Computed properties of Hf2Nb2Ga (I4/mmm)

This crystal was built from Hf2Nb2Zn (I4/mmm) by replacing Zn by Ga.

How was it computed?
Our DFT code relaxed the cell in r2SCAN, with our DFT code's soft PAW datasets, plane waves to 500 eV, Gaussian smearing of 0.1 eV. A copy was also relaxed with the hybrid HSE06 (our DFT code).

Computing times, on virtual CPUs of a shared AMD EPYC server
Method | k-points | One run
r2SCAN (our DFT code) | 11×11×11 | 53 s on 1 CPU
OFR2 (VASP) | 11×11×11 | not given
r2SCAN+SOC (our DFT code) | 11×11×11 | 95 s on 2 CPUs
HISS (our DFT code) | 9×9×9 | 40 s on 8 CPUs
HSE06 (our DFT code) | 9×9×9 | 42 s on 8 CPUs
PBEsol+DMFT (w2dynamics) | 10×10×10 | not given
One run is the wall time to compute the 5-atom cell from scratch, at fixed geometry with those k-points, plus any analysis of its bands, orbitals and charges, which differs between methods. DMFT's k-points and times are for primitive cells, which can have fewer atoms, and one run covers its bands and all the iterations of its loop.

The plasma energy is the unscreened one, from the bands' slopes on the Fermi surface, which was sampled on a fine grid of its own, and not on the k-mesh. It is not the plasmon's energy, which is shifted by transitions between bands. Among metals that have been measured, Drude fits to optical data mostly come within 10% of such values for simple and noble metals. They are up to about 40% lower for transition metals and their compounds, and lower still for strongly correlated ones. The mean over directions is a root mean square, and can be far from the value in any one direction: here the values in the basal plane and along c differ by a factor of up to 1.7. Spin-orbit coupling can matter with Hf: in tests on metals with 5d elements, it lowered the plasma energy by 5% typically and 17% at most. The resistivity is only the part that phonons cause in a perfect, ordered crystal, by the Boltzmann equation with harmonic phonons and no thermal expansion. In tests, half of 74 compounds measured 1.1 to 2 times r2SCAN's value, or 1.2 to 2.1 times PBEsol's, in part from their defects. A quarter measured more, carbides often several times as much, and a few about a third less than was computed. Spin-orbit coupling is left out, and can matter with Hf: in tests with Ta, W, Re, Ir and Pt, leaving it out put the resistivity 4 to 36% low. With a mean free path under about 3 nm a real metal's resistivity begins to saturate. That is left out, and may be why PBEsol puts titanium's and vanadium's about 25% high. Vanadium's is 60% high in r2SCAN, which makes its coupling too strong. The mean over directions is the inverse of the mean conductivity, and is near a polycrystal's value. HSE06 tends to make a metal's bands too wide and its moments too large, so a GGA is often nearer to measurement.

Where are the atoms?
The crystal is tetragonal (I4/mmm). Its primitive cell in POSCAR format:
Hf2Nb2Ga
1.0
0 -3.3939 0
-3.3939 0 0
1.697 -1.697 -8.1854
Ga Nb Hf
1 2 2
Direct
0 0 0
0.2043 0.7957 0.5915
0.7957 0.2043 0.4085
0.4013 0.5987 0.1973
0.5987 0.4013 0.8027

What does the calculation predict?
Property | r2SCAN | HSE06
Formation energy (eV/atom) | −0.240 | −0.232
Volume per atom (Å³) | 18.86 | 19.02
Resistivity from phonons at 300 K (mean over directions), in μΩ cm | 33.1 | n/a
Drude plasma energy (mean over directions), in eV | 5.11 | n/a

It has no band gap in r2SCAN, and the states at the Fermi level are mainly Nb d and Hf d. It has none in HISS or HSE06 either. Dynamical mean-field theory (PBEsol+DMFT in w2dynamics; U = 3 eV and J = 0.48 eV on Nb d) describes the paramagnet at 600 K. Such results depend on U and J. The paramagnet is a Fermi liquid. It has a mass enhancement of 1.1 and no large unscreened d moment.

What is known of its stability?
At 0 K, r2SCAN finds no imaginary vibration in a supercell of 320 atoms.